Relaxed structures: CsPdTe

Films of CsPdTe with (010) faces were cut to different thicknesses. Each has the bulk's composition, and bare surfaces. Indices refer to the conventional cell of the ordered crystal (C2/m). The in-plane lattice was held at the bulk's, and all atoms relaxed.

CsPdTe (C2/m), relaxed in PBEsol:
{"group": "C2/m", "cell": {"a": 14.012, "b": 4.572, "c": 6.79, "beta": 108.01}, "sites": [["Cs", "4i", 0.1054, 0, 0.2927], ["Pd", "4i", 0.2104, 0, 0.893], ["Te", "4i", 0.1248, 0.5, 0.776]]}

The (010) surface of CsPdTe (C2/m), 4.6 Å film, relaxed in r2SCAN:
12
Lattice="13.9981 -0.0612 0 -1.2997 6.756 0 0 0 15.2837" pbc="T T F"
Cs 8.483 2.244 6.159
Cs 4.215 4.451 6.159
Pd 3.151 0.972 6.281
Pd 9.548 5.723 6.281
Te 1.241 2.236 7.411
Te 11.457 4.459 7.411
Te 5.108 1.112 7.873
Te 7.59 5.583 7.873
Pd 3.199 2.375 9.003
Pd 9.5 4.319 9.003
Cs 11.864 1.042 9.125
Cs 0.834 5.653 9.125

The (010) surface of CsPdTe (C2/m), 4.6 Å film, relaxed in PBEsol:
12
Lattice="13.551 -0.0028 0 -1.2304 6.6767 0 0 0 15.2837" pbc="T T F"
Cs 8.32 2.266 6.132
Cs 4 4.408 6.132
Pd 3.036 0.979 6.294
Pd 9.285 5.694 6.294
Te 1.134 2.181 7.469
Te 11.187 4.493 7.469
Te 5.026 1.156 7.815
Te 7.294 5.518 7.815
Pd 3.124 2.358 8.99
Pd 9.196 4.316 8.99
Cs 11.391 1.068 9.152
Cs 0.93 5.606 9.152

The (010) surface of CsPdTe (C2/m), 6.9 Å film, relaxed in r2SCAN:
18
Lattice="13.9981 -0.0612 0 -1.2997 6.756 0 0 0 17.5674" pbc="T T F"
Cs 8.444 2.079 6.303
Cs 4.255 4.616 6.303
Te 1.661 1.973 6.436
Te 11.037 4.722 6.436
Pd 4.099 1.067 6.808
Pd 8.599 5.628 6.808
Te 5.773 0.924 8.784
Cs 12.406 1.396 8.784
Pd 2.652 1.921 8.784
Pd 10.047 4.774 8.784
Cs 0.292 5.299 8.784
Te 6.926 5.771 8.784
Pd 4.099 1.067 10.759
Pd 8.599 5.628 10.759
Te 1.661 1.973 11.132
Te 11.037 4.722 11.132
Cs 8.444 2.079 11.264
Cs 4.255 4.616 11.264

The (010) surface of CsPdTe (C2/m), 6.9 Å film, relaxed in PBEsol:
18
Lattice="13.551 -0.0028 0 -1.2304 6.6767 0 0 0 17.5674" pbc="T T F"
Cs 8.277 2.047 6.316
Cs 4.043 4.627 6.316
Te 1.566 1.939 6.428
Te 10.755 4.735 6.428
Pd 3.991 1.101 6.83
Pd 8.33 5.573 6.83
Te 5.656 1.013 8.784
Cs 12.013 1.426 8.784
Pd 2.511 1.915 8.784
Pd 9.81 4.759 8.784
Cs 0.308 5.248 8.784
Te 6.664 5.661 8.784
Pd 3.991 1.101 10.737
Pd 8.33 5.573 10.737
Te 1.566 1.939 11.14
Te 10.755 4.735 11.14
Cs 8.277 2.047 11.251
Cs 4.043 4.627 11.251

The (010) surface of CsPdTe (C2/m), 9.1 Å film, relaxed in r2SCAN:
24
Lattice="13.9981 -0.0612 0 -1.2997 6.756 0 0 0 19.851" pbc="T T F"
Te 1.989 2.027 6.106
Te 10.71 4.667 6.106
Pd 4.316 1.019 6.725
Pd 8.382 5.676 6.725
Cs 8.112 2.084 6.911
Cs 4.586 4.611 6.911
Cs 12.404 1.41 7.796
Cs 0.294 5.285 7.796
Pd 2.664 1.908 8.649
Pd 10.034 4.786 8.649
Te 5.136 0.985 9.178
Te 7.563 5.71 9.178
Te 1.213 2.363 10.673
Te 11.485 4.332 10.673
Pd 3.685 1.439 11.202
Pd 9.014 5.256 11.202
Cs 7.943 1.876 12.055
Cs 4.756 4.818 12.055
Cs 12.235 1.202 12.94
Cs 0.463 5.492 12.94
Pd 2.033 2.329 13.126
Pd 10.666 4.366 13.126
Te 4.361 1.32 13.745
Te 8.338 5.375 13.745

The (010) surface of CsPdTe (C2/m), 9.1 Å film, relaxed in PBEsol:
24
Lattice="13.551 -0.0028 0 -1.2304 6.6767 0 0 0 19.851" pbc="T T F"
Te 2.011 1.985 6.113
Te 10.31 4.689 6.113
Pd 4.295 0.986 6.804
Cs 7.847 2.056 6.84
Cs 4.474 4.617 6.84
Pd 8.026 5.688 6.804
Cs 11.991 1.437 7.806
Cs 0.33 5.237 7.806
Pd 2.61 1.92 8.654
Pd 9.71 4.754 8.654
Te 5.086 1.04 9.241
Te 7.235 5.634 9.241
Te 1.074 2.297 10.61
Te 11.246 4.377 10.61
Pd 3.55 1.417 11.197
Pd 8.771 5.257 11.197
Cs 7.721 1.897 12.045
Cs 4.6 4.777 12.045
Cs 11.864 1.278 13.011
Pd 1.865 2.351 13.047
Pd 10.455 4.323 13.047
Cs 0.456 5.396 13.011
Te 4.15 1.352 13.738
Te 8.171 5.322 13.738
